Relaxed structures: MgLuLi2

Films of MgLuLi2 with (110) faces were cut to different thicknesses. Each has the bulk's composition, and bare surfaces. The in-plane lattice was held at the bulk's, and all atoms relaxed.

MgLuLi2 (Fm-3m), relaxed in PBE (VASP):
{"group": "Fm-3m", "cell": {"a": 7.048}, "sites": [["Li", "8c", 0.25, 0.25, 0.25], ["Lu", "4a", 0, 0, 0], ["Mg", "4b", 0, 0, 0.5]]}

The (110) surface of MgLuLi2 (Fm-3m), 5.0 Å film, relaxed in PBE (VASP):
8
Lattice="4.9833 0 0 0 7.0475 0 0 0 15.4918" pbc="T T F"
Li 0 1.763 5.692
Li 0 5.285 5.692
Mg 2.492 0 6.358
Lu 2.492 3.524 7.207
Lu 0 0 8.284
Mg 0 3.524 9.134
Li 2.492 1.761 9.799
Li 2.492 5.286 9.799

The (110) surface of MgLuLi2 (Fm-3m), 7.5 Å film, relaxed in PBE (VASP):
12
Lattice="4.9833 0 0 0 7.0475 0 0 0 17.9836" pbc="T T F"
Li 0 1.619 6.296
Li 0 5.429 6.296
Lu 2.492 3.524 6.663
Mg 2.492 0 6.78
Lu 0 0 8.992
Li 2.492 1.816 8.992
Mg 0 3.524 8.992
Li 2.492 5.232 8.992
Mg 2.492 0 11.204
Lu 2.492 3.524 11.32
Li 0 1.619 11.687
Li 0 5.429 11.687

The (110) surface of MgLuLi2 (Fm-3m), 10.0 Å film, relaxed in PBE (VASP):
16
Lattice="4.9833 0 0 0 7.0475 0 0 0 20.4754" pbc="T T F"
Li 0 1.658 5.901
Li 0 5.39 5.901
Mg 2.492 0 6.594
Lu 2.492 3.524 6.9
Lu 0 0 8.589
Mg 0 3.524 8.926
Li 2.492 1.768 9.298
Li 2.492 5.279 9.298
Li 0 1.755 11.178
Li 0 5.292 11.178
Mg 2.492 0 11.549
Lu 2.492 3.524 11.886
Lu 0 0 13.575
Mg 0 3.524 13.881
Li 2.492 1.866 14.574
Li 2.492 5.182 14.574

The (110) surface of MgLuLi2 (Fm-3m), 12.5 Å film, relaxed in PBE (VASP):
20
Lattice="4.9833 0 0 0 7.0475 0 0 0 22.9672" pbc="T T F"
Li 0 1.665 5.885
Li 0 5.383 5.885
Mg 2.492 0 6.548
Lu 2.492 3.524 6.938
Lu 0 0 8.598
Mg 0 3.524 9.082
Li 2.492 1.65 9.181
Li 2.492 5.397 9.181
Mg 2.492 0 11.484
Li 0 1.565 11.484
Lu 2.492 3.524 11.484
Li 0 5.483 11.484
Li 2.492 1.65 13.786
Li 2.492 5.397 13.786
Mg 0 3.524 13.885
Lu 0 0 14.369
Lu 2.492 3.524 16.029
Mg 2.492 0 16.419
Li 0 1.665 17.082
Li 0 5.383 17.082
